Crystal record: Li2CdBr4 (P-42m)

Li2CdBr4 was modelled from Li2HgBr4 (P-42m) by replacing Hg by Cd.

Method
The geometry is from r2SCAN (our DFT code, 500 eV cutoff) under symmetry constraints. Single-point runs followed with the hybrid HSE06 (VASP). Values from PBEsol (VASP) follow a separate relaxation.

Computing times, on virtual CPUs of a shared AMD EPYC server
Method | k-points | One run
r2SCAN (our DFT code) | 5×5×5 | 30 s on 1 CPU
PBEsol (VASP) | 5×5×5 | not given
r2SCAN+D3(BJ)-ATM (our DFT code) | 5×5×5 | 26 s on 1 CPU
TASK (GPAW) | 5×5×5 | not given
HSE06 (VASP) | 3×3×3 | not given
DSH (VASP) | 3×3×3 | not given
One run is the wall time to compute the 7-atom cell from scratch, at fixed geometry with those k-points, plus any analysis of its bands, orbitals and charges, which differs between methods. One run of DSH (VASP) leaves out the run for its permittivity.

The formation energy's elemental references include the Br2 molecule.

Structure
{"space_group": "P-42m (No. 111)", "abc_angstrom": [5.904, 5.904, 5.843], "angles": [90, 90, 90], "sites": [["Li", "2e", 0, 0.5, 0], ["Br", "4n", 0.2413, 0.2413, 0.7545], ["Cd", "1b", 0.5, 0.5, 0.5]]}

Li has 4 Br at 2.53 Å; Cd has 4 Br at 2.62 Å.

Properties
Band gap (eV): r2SCAN gives 3.78, HSE06 gives 4.47, PBEsol gives 3.09
Formation energy (eV/atom): r2SCAN gives −1.526, PBEsol gives −1.346
Volume per atom (Å³): r2SCAN gives 29.09, PBEsol gives 28.27
Mean static permittivity: r2SCAN gives 5.3, PBEsol gives 5.6
Bulk modulus (GPa): PBEsol gives 13
Harmonic-mean electron mass (m_e): r2SCAN gives 0.369, PBEsol gives 0.332

In r2SCAN the gap is direct; the valence edge is mainly Br p; the conduction edge is mainly Cd s and Li s. The hybrid DSH in the program VASP disagrees on the band gap, giving 6.17 eV. TASK in the program GPAW disagrees on the harmonic-mean electron mass, giving 0.487 m_e.

Stability
At 0 K, r2SCAN finds no imaginary vibration at the zone centre.